Crystal record: CaCuOSe (P4/nmm)

This crystal was modelled from CaNiOTe (P4/nmm) by replacing Ni by Cu, then replacing Te by Se.

Method
We optimised the atoms and lattice with plane-wave r2SCAN in VASP, keeping the symmetry. For comparison we relaxed it with PBEsol (GPAW), the machine-learned potential SevenNet-0 and MS-B86bl (VASP).

Computing times, on virtual CPUs of a shared Intel Xeon server
Method | k-points | One run
r2SCAN (VASP) | 9×9×3 | not given
r2SCAN (GPAW) | 9×9×3 | 5.6 min on 8 CPUs
PBEsol (GPAW) | 9×9×3 | 4.4 min on 2 CPUs
r2SCAN+D3(BJ) (GPAW) | 9×9×3 | 6.1 min on 6 CPUs
MS-B86bl (VASP) | 9×9×3 | not given
SevenNet-0 | n/a | under 1 s on 1 CPU
PBEsol+DMFT (w2dynamics) | 10×10×4 | not given
One run is the wall time to compute the 8-atom cell from scratch, at fixed geometry with those k-points, plus any analysis of its bands, orbitals and charges, which differs between methods. DMFT's k-points and times are for primitive cells, which can have fewer atoms, and one run covers its bands and all the iterations of its loop.

A machine-learned potential finds that this structure, once disturbed, distorts and gains at least 180 meV per atom. MS-B86bl is a meta-GGA “made simple”, meant for molecules on metals. The density of states is a broadened average over interpolated bands, and can be 20% or more from the value at the Fermi level itself.

Structure
The crystal is tetragonal (P4/nmm). Its primitive cell in POSCAR format:
CaCuOSe
1.0
3.792 0 0
0 3.792 0
0 0 11.1067
O Ca Cu Se
2 2 2 2
Direct
0 0 0
0.5 0.5 0
0.5 0 0.0985
0 0.5 0.9015
0.5 0 0.5942
0 0.5 0.4058
0.5 0 0.3729
0 0.5 0.6271

Stability
At 0 K, SevenNet-0 finds it unstable, with imaginary vibration at the zone centre (down to 90i cm⁻¹).

Properties
Property | r2SCAN | PBEsol | SevenNet-0 | MS-B86bl
Formation energy (eV/atom) | −1.269 | −1.152 | −1.164 | −1.025
Volume per atom (Å³) | 19.96 | 19.26 | 20.38 | 20.52
Density of states at E_F (states/eV per atom) | 0.87 | 0.84 | n/a | 0.89

It has no band gap in r2SCAN, and the states at the Fermi level are mainly O p and Cu d. The hybrid HSE06 in the program VASP has no result, as it failed a test of convergence. Dynamical mean-field theory (PBEsol+DMFT in w2dynamics; U = 9.4 eV and J = 0.98 eV on Cu d; a static U of 8 eV on O p and 3 eV on Se p) describes the paramagnet at 600 K. Such results depend on U and J, and some true Mott insulators stay metals. The paramagnet is a Fermi liquid. It has a mass enhancement of 1.0 and no large unscreened d moment.